Relaxed structures: Ca3La2

Films of Ca3La2 with (11-20) faces were cut to different thicknesses. Each has the bulk's composition, and bare surfaces. Indices refer to the conventional cell of the ordered crystal (R-3m). On the cubic axes of the simpler crystal in which Ca and La aren't told apart, (11-20) is of the type {110}. The in-plane lattice was held at the bulk's, and all atoms relaxed.

The (11-20) surface of Ca3La2 (R-3m), 3.7 Å film, relaxed in r2SCAN:
10
Lattice="16.152 0.0012 0 -0.9148 6.5928 0 0 0 14.8737" pbc="T T F"
Ca -0.457 3.296 6.341
Ca 3.103 0.152 6.435
Ca 12.134 6.442 6.435
La 6.389 2.273 7.282
La 8.848 4.322 7.282
La 9.306 1.025 7.592
La 5.932 5.569 7.592
Ca 12.592 3.145 8.439
Ca 2.646 3.449 8.439
Ca 0 0 8.532

The (11-20) surface of Ca3La2 (R-3m), 3.7 Å film, relaxed in PBEsol:
10
Lattice="15.7434 0.0001 0 -0.8921 6.4293 0 0 0 14.8737" pbc="T T F"
Ca 3.07 0.107 6.42
Ca -0.446 3.215 6.352
Ca 11.781 6.322 6.42
La 6.222 2.209 7.245
La 8.629 4.22 7.245
La 9.075 1.006 7.628
La 5.776 5.424 7.628
Ca 0 0 8.521
Ca 12.227 3.108 8.454
Ca 2.624 3.322 8.454

The (11-20) surface of Ca3La2 (R-3m), 5.6 Å film, relaxed in r2SCAN:
15
Lattice="16.152 0.0012 0 -0.9148 6.5928 0 0 0 16.7475" pbc="T T F"
Ca 12.747 0.434 6.476
Ca -0.457 3.296 6.493
Ca 2.49 6.16 6.476
La 6.437 2.27 6.637
La 8.8 4.324 6.637
Ca 0 0 8.374
La 9.398 0.974 8.374
Ca 2.961 2.829 8.374
Ca 12.276 3.765 8.374
La 5.84 5.62 8.374
La 6.437 2.27 10.111
La 8.8 4.324 10.111
Ca 12.747 0.434 10.272
Ca -0.457 3.296 10.254
Ca 2.49 6.16 10.272

The (11-20) surface of Ca3La2 (R-3m), 5.6 Å film, relaxed in PBEsol:
15
Lattice="15.7434 0.0001 0 -0.8921 6.4293 0 0 0 16.7475" pbc="T T F"
Ca 12.408 0.444 6.498
Ca -0.446 3.215 6.511
Ca 2.443 5.986 6.498
La 6.305 2.093 6.677
La 8.546 4.336 6.677
Ca 0 0 8.374
La 9.189 0.996 8.374
Ca 2.91 2.738 8.374
Ca 11.941 3.692 8.374
La 5.662 5.434 8.374
La 6.305 2.093 10.07
La 8.546 4.336 10.07
Ca 12.408 0.444 10.249
Ca -0.446 3.215 10.236
Ca 2.443 5.986 10.249

The (11-20) surface of Ca3La2 (R-3m), 7.5 Å film, relaxed in r2SCAN:
20
Lattice="16.152 0.0012 0 -0.9148 6.5928 0 0 0 18.6212" pbc="T T F"
Ca 12.698 0.446 6.395
Ca -0.457 3.296 6.408
Ca 2.539 6.148 6.395
La 6.346 2.363 6.752
La 8.891 4.231 6.752
Ca 0 0 8.34
Ca 2.909 2.828 8.39
Ca 12.328 3.766 8.39
La 9.393 1.012 8.453
La 5.844 5.582 8.453
Ca 12.786 0.47 10.231
La 6.302 2.285 10.169
La 8.935 4.309 10.169
Ca 2.452 6.124 10.231
Ca -0.457 3.296 10.282
La 9.349 0.934 11.869
La 5.889 5.66 11.869
Ca 0 0 12.213
Ca 2.996 2.852 12.226
Ca 12.241 3.742 12.226

The (11-20) surface of Ca3La2 (R-3m), 7.5 Å film, relaxed in PBEsol:
20
Lattice="15.7434 0.0001 0 -0.8921 6.4293 0 0 0 18.6212" pbc="T T F"
Ca 12.346 0.532 6.445
Ca 2.505 5.897 6.445
Ca -0.446 3.215 6.463
La 6.298 2.003 6.748
La 8.553 4.426 6.748
Ca 0 0 8.382
Ca 2.891 2.657 8.399
Ca 11.96 3.772 8.399
La 9.156 1.158 8.484
La 5.695 5.272 8.484
La 6.141 2.057 10.137
La 8.71 4.372 10.137
Ca 12.406 0.558 10.222
Ca -0.446 3.215 10.24
Ca 2.445 5.872 10.222
La 8.999 1.211 11.873
La 5.852 5.218 11.873
Ca 0 0 12.158
Ca 2.951 2.683 12.176
Ca 11.9 3.747 12.176
